PtCoCu2Al6 (P3m1)

This crystal was built from PtNiCu2Al6 (P3m1; itself made from Cu2Al3 by substitution) by replacing Ni by Co.

The geometry is from r2SCAN (VASP, 500 eV cutoff) under symmetry constraints. Values from the machine-learned potential MACE-MPA-0 and GAM (VASP) follow a separate relaxation.

Computing times, on virtual CPUs of a shared Intel Xeon server
Method | k-points | One run
r2SCAN (VASP) | 9×9×3 | not given
r2SCAN (GPAW) | 9×9×3 | 1.9 min on 6 CPUs
GAM (VASP) | 9×9×3 | not given
MACE-MPA-0 | n/a | under 1 s on 1 CPU
One run is the wall time to compute the 10-atom cell from scratch, at fixed geometry with those k-points, plus any analysis of its bands, orbitals and charges, which differs between methods.

The properties listed below are for a state with no moment on Co. GAM is a nonseparable gradient functional of the Minnesota family, made for molecules, including those with transition metals. The density of states is a broadened average over interpolated bands, and can be 20% or more from the value at the Fermi level itself.

data_PtCoCu2Al6
_symmetry_space_group_name_H-M 'P3m1'
_symmetry_Int_Tables_number 156
_cell_length_a 4.121
_cell_length_b 4.121
_cell_length_c 9.944
_cell_angle_alpha 90
_cell_angle_beta 90
_cell_angle_gamma 120
loop_
_atom_site_label
_atom_site_fract_x
_atom_site_fract_y
_atom_site_fract_z
Al1 0.6667 0.3333 0.0264
Al2 0 0 0.169
Al3 0.3333 0.6667 0.308
Al4 0.6667 0.3333 0.502
Al5 0 0 0.6787
Al6 0.3333 0.6667 0.8303
Co1 0.3333 0.6667 0.0691
Cu1 0 0 0.4176
Cu2 0 0 0.9252
Pt1 0.3333 0.6667 0.5737

At 0 K, MACE-MPA-0 finds no imaginary vibration in a supercell of 40 atoms.

Property | r2SCAN | MACE-MPA-0 | GAM
Formation energy (eV/atom) | −0.533 | −0.503 | −0.122
Volume per atom (Å³) | 14.63 | 14.80 | 14.90
Bulk modulus (GPa) | n/a | 135 | n/a
Density of states at E_F (states/eV per atom) | 0.22 | n/a | 0.24

It has no band gap in r2SCAN. The force field EAM disagrees on the bulk modulus, giving 87 GPa.